Orthorhombic MoGeSi from first principles

The starting structure is that of MoGe2 (Pnma), with half of the Ge replaced by Si in one ordered arrangement.

The geometry is from PBE (420 eV cutoff) under symmetry constraints. Values from the machine-learned potential PET-OMat-S follow a separate relaxation.

Computing times, on virtual CPUs of a shared Intel Xeon (Granite Rapids) server
Method | k-points | One run
PBE | 10×5×4 | 2.7 min on 2 CPUs
r2SCAN | 10×5×4 | 2.5 min on 1 CPU
PET-OMat-S | n/a | under 1 s on 1 CPU
One run is the wall time to compute the 12-atom cell from scratch, at fixed geometry with those k-points, plus any analysis of its bands, orbitals and charges, which differs between methods.

The density of states is a broadened average over interpolated bands, and can be 20% or more from the value at the Fermi level itself.

The crystal is orthorhombic, Pmn21 (No. 31), with a = 3.410 Å, b = 6.248 Å, c = 8.523 Å. Its sites are Si 2a (0, 0.682, 0.373), 2a (0, 0.609, 0.960); Ge 2a (0, 0.187, 0.128), 2a (0, 0.121, 0.538); Mo 2a (0, 0.497, 0.673), 2a (0, 0.003, 0.828).

At 0 K, PET-OMat-S finds no imaginary vibration in a supercell of 24 atoms.

Property | PBE | PET-OMat-S
Formation energy (eV/atom) | −0.297 | −0.243
Volume per atom (Å³) | 15.14 | 15.16
Bulk modulus (GPa) | n/a | 165
Density of states within 0.4 eV of E_F (states/eV per atom) | 0.13 | n/a

It has no band gap in PBE, and the states at the Fermi level are mainly Mo d.